Trigonal FeNiO4 from first principles

FeNiO4 was derived from CoNiO4 (C2/m; itself made from NiO2 by substitution) by replacing Co by Fe.

Structure relaxed by PBE+D3(BJ) in the program VASP. Also run on that structure: revTPSS (VASP).

Computing times, on virtual CPUs of a shared server
Method | k-points | One run
PBE+D3(BJ) (VASP) | 14×14×14 | 3.9 min on 12 CPUs
revTPSS (VASP) | 14×14×14 | 21 min on 16 CPUs
One run is the wall time to compute the 6-atom cell from scratch, at fixed geometry with those k-points, plus any analysis of its bands, orbitals and charges, which differs between methods.

A machine-learned potential finds that this structure, once disturbed, distorts and gains at least 5 meV per atom. The density of states is a broadened average over interpolated bands, and can be 20% or more from the value at the Fermi level itself. PBE+D3(BJ) often misses the gap of magnetic compounds like this one. The spins were started parallel, and another order may lie lower.

Property | PBE+D3(BJ) | revTPSS
Formation energy (eV/atom) | −0.910 | n/a
Spin moment per atom (μB) | 0.33 | 0.33
Volume per atom (Å³) | 10.31 | n/a
Density of states at E_F (states/eV per atom) | 0.48 | 0.40

It has no band gap in PBE+D3(BJ), and the states at the Fermi level are mainly Fe d.

The crystal is trigonal (R-3m). Its primitive cell in extended XYZ format, in Å:
6
Lattice="-1.4026 2.4293 0 1.4026 2.4293 0 0 -1.6196 -9.0749" pbc="T T T"
O 0 1.62 -0.949
O 0 0 -3.557
O 0 3.239 -5.518
O 0 1.62 -8.126
Fe 0 1.62 -4.537
Ni 0 0 0